Relaxed structures: Sr3Mg2Cu2As4

The amount of In in Sr3Mg2Cu2As4 was varied, by putting it in place of one Mg atom in cells of 44 and 22 atoms. In each cell the atoms and the lattice relaxed.

In substituting for Mg in Sr3Mg2Cu2As4 (P-3m1), 12.5% In, relaxed in r2SCAN (our DFT code):
{"group": "P3m1", "cell": {"a": 8.635, "c": 16.037}, "sites": [["As", "1a", 0, 0, 0.1335], ["As", "1a", 0, 0, 0.61], ["As", "1b", "1/3", "2/3", 0.389], ["As", "1b", "1/3", "2/3", 0.8673], ["As", "3d", 0.0004, 0.5002, 0.1324], ["As", "3d", 0.0008, 0.5004, 0.6114], ["As", "3d", 0.3329, 0.1665, 0.8666], ["As", "3d", 0.3414, 0.1707, 0.3896], ["Cu", "1a", 0, 0, 0.8654], ["Cu", "1b", "1/3", "2/3", 0.1327], ["Cu", "3d", 0.0001, 0.5, 0.8669], ["Cu", "3d", 0.3326, 0.1663, 0.1329], ["In", "1a", 0, 0, 0.4376], ["Mg", "1b", "1/3", "2/3", 0.5608], ["Mg", "3d", 0.0054, 0.5027, 0.4426], ["Mg", "3d", 0.3372, 0.1686, 0.5614], ["Sr", "1c", "2/3", "1/3", 0.2596], ["Sr", "1c", "2/3", "1/3", 0.7365], ["Sr", "1c", "2/3", "1/3", 0.9993], ["Sr", "3d", 0.1665, 0.333, 0.9995], ["Sr", "3d", 0.1673, 0.3347, 0.2634], ["Sr", "3d", 0.1675, 0.335, 0.736]]}

In substituting for Mg in Sr3Mg2Cu2As4 (P-3m1), 12.5% In, relaxed in PBEsol (our DFT code):
{"group": "P3m1", "cell": {"a": 8.573, "c": 15.833}, "sites": [["As", "1a", 0, 0, 0.133], ["As", "1a", 0, 0, 0.6122], ["As", "1b", "1/3", "2/3", 0.3866], ["As", "1b", "1/3", "2/3", 0.8678], ["As", "3d", 0.0004, 0.5002, 0.1318], ["As", "3d", 0.0008, 0.5004, 0.6138], ["As", "3d", 0.3329, 0.1664, 0.8671], ["As", "3d", 0.3414, 0.1707, 0.3874], ["Cu", "1a", 0, 0, 0.8653], ["Cu", "1b", "1/3", "2/3", 0.1327], ["Cu", "3d", 0.0001, 0.5001, 0.8671], ["Cu", "3d", 0.3327, 0.1663, 0.1326], ["In", "1a", 0, 0, 0.4374], ["Mg", "1b", "1/3", "2/3", 0.5612], ["Mg", "3d", 0.0054, 0.5027, 0.4424], ["Mg", "3d", 0.337, 0.1685, 0.5617], ["Sr", "1c", "2/3", "1/3", 0.2587], ["Sr", "1c", "2/3", "1/3", 0.7373], ["Sr", "1c", "2/3", "1/3", 0.9992], ["Sr", "3d", 0.1665, 0.3329, 0.9995], ["Sr", "3d", 0.1672, 0.3344, 0.2628], ["Sr", "3d", 0.1674, 0.3349, 0.7367]]}

In substituting for Mg in Sr3Mg2Cu2As4 (P-3m1), 25% In, relaxed in r2SCAN (our DFT code):
22
Lattice="2.176 -3.7689 0 2.176 3.7689 0 0 0 31.8518" pbc="T T T"
As 2.176 -1.256 2.115
Cu 2.176 1.256 2.117
Sr 0 0 4.159
As 2.176 1.256 6.212
In 2.176 -1.256 6.986
Mg 2.176 1.256 8.962
As 2.176 -1.256 9.759
Sr 0 0 11.741
Cu 2.176 -1.256 13.794
As 2.176 1.256 13.814
Sr 0 0 15.935
As 2.176 -1.256 18.043
Cu 2.176 1.256 18.048
Sr 0 0 20.147
As 2.176 1.256 22.116
Mg 2.176 -1.256 22.934
Mg 2.176 1.256 24.838
As 2.176 -1.256 25.661
Sr 0 0 27.623
Cu 2.176 -1.256 29.725
As 2.176 1.256 29.735
Sr 0 0 31.834

In substituting for Mg in Sr3Mg2Cu2As4 (P-3m1), 25% In, relaxed in PBEsol (our DFT code):
22
Lattice="2.1586 -3.7388 0 2.1586 3.7388 0 0 0 31.4679" pbc="T T T"
As 2.159 -1.246 2.08
Cu 2.159 1.246 2.087
Sr 0 0 4.089
As 2.159 1.246 6.102
In 2.159 -1.246 6.918
Mg 2.159 1.246 8.866
As 2.159 -1.246 9.682
Sr 0 0 11.61
Cu 2.159 -1.246 13.625
As 2.159 1.246 13.654
Sr 0 0 15.74
As 2.159 -1.246 17.815
Cu 2.159 1.246 17.826
Sr 0 0 19.89
As 2.159 1.246 21.814
Mg 2.159 -1.246 22.651
Mg 2.159 1.246 24.544
As 2.159 -1.246 25.385
Sr 0 0 27.302
Cu 2.159 -1.246 29.367
As 2.159 1.246 29.385
Sr 0 0 31.448

In substituting for Mg in Sr3Mg2Cu2As4 (P-3m1), 25% In, relaxed in HSE06 (VASP):
22
Lattice="2.1898 -3.7928 0 2.1898 3.7928 0 0 0 31.7281" pbc="T T T"
As 2.19 -1.264 2.115
Cu 2.19 1.264 2.119
Sr 0 0 4.167
As 2.19 1.264 6.195
In 2.19 -1.264 6.943
Mg 2.19 1.264 8.927
As 2.19 -1.264 9.714
Sr 0 0 11.67
Cu 2.19 -1.264 13.733
As 2.19 1.264 13.752
Sr 0 0 15.864
As 2.19 -1.264 17.97
Cu 2.19 1.264 17.974
Sr 0 0 20.071
As 2.19 1.264 22.031
Mg 2.19 -1.264 22.842
Mg 2.19 1.264 24.747
As 2.19 -1.264 25.563
Sr 0 0 27.515
Cu 2.19 -1.264 29.615
As 2.19 1.264 29.624
Sr 0 0 31.722
